Relaxed structures: CoAgCu2

In CoAgCu2, every Cu atom was replaced by Ni or Ru. Each began in the structure of CoAgCu2, and the atoms and the lattice relaxed within its symmetry.

CoAgCu2 (P6/mmm), spin-polarized, unstable to distortion according to a learned potential, relaxed in r2SCAN (VASP):
{"group": "P6/mmm", "cell": {"a": 5.167, "c": 8.273}, "sites": [["Ag", "3g", 0, 0.5, 0.5], ["Co", "3f", 0, 0.5, 0], ["Cu", "1a", 0, 0, 0], ["Cu", "1b", 0, 0, 0.5], ["Cu", "4h", "1/3", "2/3", 0.2351]]}

CoAgRu2 (P6/mmm), spin-polarized, unstable to distortion according to a learned potential, relaxed in r2SCAN (VASP) (doubtful):
{"group": "P6/mmm", "cell": {"a": 5.261, "c": 8.568}, "sites": [["Ag", "3g", 0, 0.5, 0.5], ["Co", "3f", 0, 0.5, 0], ["Ru", "1a", 0, 0, 0], ["Ru", "1b", 0, 0, 0.5], ["Ru", "4h", "1/3", "2/3", 0.2245]]}

CoAgNi2 (P6/mmm), held on the lattice of CoAgCu2, spin-polarized, relaxed in PBE (VASP):
{"group": "P6/mmm", "cell": {"a": 5.192, "c": 8.38}, "sites": [["Ag", "3g", 0, 0.5, 0.5], ["Co", "3f", 0, 0.5, 0], ["Ni", "1a", 0, 0, 0], ["Ni", "1b", 0, 0, 0.5], ["Ni", "4h", "1/3", "2/3", 0.2246]]}
